Relaxed structures: PtNiSi2

Films of PtNiSi2 with (100) faces were cut to different thicknesses. Each has the bulk's composition, and bare surfaces. Indices refer to the conventional cell of the ordered crystal (Pmn21). The in-plane lattice was held at the bulk's, and all atoms relaxed.

The (100) surface of PtNiSi2 (Pmn21), 3.5 Å film, relaxed in PBEsol (VASP):
8
Lattice="5.3407 0 0 0 5.7548 0 0 0 14.7498" pbc="T T F"
Si 0.323 3.232 6.527
Si 3.1 5.429 6.474
Pt 1.277 1.123 6.683
Ni 3.922 1.726 6.903
Ni 1.419 4.603 7.847
Pt 4.064 4 8.067
Si 5.018 0.355 8.223
Si 2.241 2.552 8.276

The (100) surface of PtNiSi2 (Pmn21), 3.5 Å film, relaxed in PBE (CP2K):
8
Lattice="5.4044 0 0 0 5.8395 0 0 0 14.7498" pbc="T T F"
Si 3.116 5.527 6.442
Si 0.329 3.268 6.481
Pt 1.289 1.152 6.739
Ni 3.974 1.732 6.921
Ni 1.43 4.651 7.829
Pt 4.116 4.072 8.011
Si 5.076 0.348 8.269
Si 2.288 2.607 8.308

The (100) surface of PtNiSi2 (Pmn21), 5.2 Å film, relaxed in PBEsol (VASP):
12
Lattice="5.3407 0 0 0 5.7548 0 0 0 16.4995" pbc="T T F"
Pt 1.244 1.074 6.574
Si 0.394 3.299 6.624
Si 3.122 5.438 6.551
Ni 3.971 1.758 6.786
Si 5.012 0.436 8.25
Si 2.274 2.379 8.25
Pt 4.003 3.971 8.25
Ni 1.371 4.607 8.25
Ni 3.971 1.758 9.714
Pt 1.244 1.074 9.926
Si 0.394 3.299 9.876
Si 3.122 5.438 9.948

The (100) surface of PtNiSi2 (Pmn21), 5.2 Å film, relaxed in PBE (CP2K):
12
Lattice="5.4044 0 0 0 5.8395 0 0 0 16.4995" pbc="T T F"
Si 3.162 5.528 6.534
Pt 1.266 1.097 6.567
Si 0.388 3.337 6.614
Ni 4.018 1.776 6.801
Si 5.084 0.429 8.25
Si 2.299 2.429 8.25
Pt 4.048 4.042 8.25
Ni 1.382 4.66 8.25
Ni 4.018 1.776 9.698
Pt 1.266 1.097 9.932
Si 0.388 3.337 9.886
Si 3.162 5.528 9.966
